MnFeGaBi (Pmn21)

The starting structure is that of MnSi (P2_13), with half of the Mn replaced by Fe and Si replaced by equal parts of Ga and Bi in one ordered arrangement.

How was it computed?
We optimised the atoms and lattice with plane-wave PBEsol in VASP, keeping the symmetry. For comparison we relaxed it with the machine-learned potential MACE-MPA-0.

Computing times, on virtual CPUs of a shared server
Method | k-points | One run
PBEsol (VASP) | 6×7×9 | 2.9 min on 12 CPUs
MACE-MPA-0 | n/a | under 1 s on 1 CPU
One run is the wall time to compute the 8-atom cell from scratch, at fixed geometry with those k-points, plus any analysis of its bands, orbitals and charges, which differs between methods.

The density of states is a broadened average over interpolated bands, and can be 20% or more from the value at the Fermi level itself. The formation energy's elemental references include antiferromagnetic fcc Mn. The spins were started parallel, and another order may lie lower.

What does the calculation predict?
Property | Method and value
Formation energy (eV/atom) | PBEsol gives 0.175, MACE-MPA-0 gives 0.160
Spin moment per atom (μB) | PBEsol gives 1.18
Volume per atom (Å³) | PBEsol gives 16.41, MACE-MPA-0 gives 17.37
Bulk modulus (GPa) | MACE-MPA-0 gives 58
Density of states at E_F (states/eV per atom) | PBEsol gives 0.70

It has no band gap in PBEsol, and the states at the Fermi level are mainly Fe d and Mn d.

What is known of its stability?
At 0 K, MACE-MPA-0 finds no imaginary vibration in a supercell of 64 atoms. In PBEsol it is unstable against its elements.

Where are the atoms?
The crystal is orthorhombic, Pmn21 (No. 31), with a = 4.111 Å, b = 6.027 Å, c = 5.297 Å. Its sites are Mn 2a (0, 0.735, 0.394); Fe 2a (0, 0.331, 0.628); Ga 2a (0, 0.421, 0.100); Bi 2a (0, 0.907, 0.878).